Relaxed structures: LiZnN

In LiZnN, every Li atom was replaced by Na, Cu or Ag. Each began in the structure of LiZnN, and the atoms and the lattice relaxed within its symmetry.

LiZnN (F-43m), relaxed in r2SCAN (VASP):
{"group": "F-43m", "cell": {"a": 4.868}, "sites": [["Li", "4d", 0.25, 0.25, 0.75], ["N", "4a", 0, 0, 0], ["Zn", "4c", 0.25, 0.25, 0.25]]}

LiZnN (F-43m), relaxed in WC (GPAW):
{"group": "F-43m", "cell": {"a": 4.874}, "sites": [["Li", "4d", 0.25, 0.25, 0.75], ["N", "4a", 0, 0, 0], ["Zn", "4c", 0.25, 0.25, 0.25]]}

LiZnN (F-43m), relaxed in r2SCAN+rVV10 (VASP):
{"group": "F-43m", "cell": {"a": 4.859}, "sites": [["Li", "4d", 0.25, 0.25, 0.75], ["N", "4a", 0, 0, 0], ["Zn", "4c", 0.25, 0.25, 0.25]]}

NaZnN (F-43m), unstable to distortion according to a learned potential, relaxed in PBEsol (Quantum ESPRESSO):
{"group": "F-43m", "cell": {"a": 5.272}, "sites": [["N", "4a", 0, 0, 0], ["Na", "4d", 0.25, 0.25, 0.75], ["Zn", "4c", 0.25, 0.25, 0.25]]}

NaZnN (F-43m), unstable to distortion according to a learned potential, relaxed in WC (GPAW):
{"group": "F-43m", "cell": {"a": 5.276}, "sites": [["N", "4a", 0, 0, 0], ["Na", "4d", 0.25, 0.25, 0.75], ["Zn", "4c", 0.25, 0.25, 0.25]]}

NaZnN (F-43m), unstable to distortion according to a learned potential, relaxed in r2SCAN+rVV10 (VASP):
{"group": "F-43m", "cell": {"a": 5.254}, "sites": [["N", "4a", 0, 0, 0], ["Na", "4d", 0.25, 0.25, 0.75], ["Zn", "4c", 0.25, 0.25, 0.25]]}

CuZnN (F-43m), unstable to distortion according to a learned potential, relaxed in PBEsol (Quantum ESPRESSO):
{"group": "F-43m", "cell": {"a": 5.046}, "sites": [["Cu", "4d", 0.25, 0.25, 0.75], ["N", "4a", 0, 0, 0], ["Zn", "4c", 0.25, 0.25, 0.25]]}

CuZnN (F-43m), unstable to distortion according to a learned potential, relaxed in WC (GPAW):
{"group": "F-43m", "cell": {"a": 5.059}, "sites": [["Cu", "4d", 0.25, 0.25, 0.75], ["N", "4a", 0, 0, 0], ["Zn", "4c", 0.25, 0.25, 0.25]]}

CuZnN (F-43m), unstable to distortion according to a learned potential, relaxed in r2SCAN+rVV10 (VASP):
{"group": "F-43m", "cell": {"a": 5.061}, "sites": [["Cu", "4d", 0.25, 0.25, 0.75], ["N", "4a", 0, 0, 0], ["Zn", "4c", 0.25, 0.25, 0.25]]}

AgZnN (F-43m), unstable to distortion according to a learned potential, relaxed in PBEsol (Quantum ESPRESSO):
{"group": "F-43m", "cell": {"a": 5.395}, "sites": [["Ag", "4d", 0.25, 0.25, 0.75], ["N", "4a", 0, 0, 0], ["Zn", "4c", 0.25, 0.25, 0.25]]}

AgZnN (F-43m), unstable to distortion according to a learned potential, relaxed in WC (GPAW):
{"group": "F-43m", "cell": {"a": 5.403}, "sites": [["Ag", "4d", 0.25, 0.25, 0.75], ["N", "4a", 0, 0, 0], ["Zn", "4c", 0.25, 0.25, 0.25]]}

AgZnN (F-43m), unstable to distortion according to a learned potential, relaxed in r2SCAN+rVV10 (VASP):
{"group": "F-43m", "cell": {"a": 5.415}, "sites": [["Ag", "4d", 0.25, 0.25, 0.75], ["N", "4a", 0, 0, 0], ["Zn", "4c", 0.25, 0.25, 0.25]]}
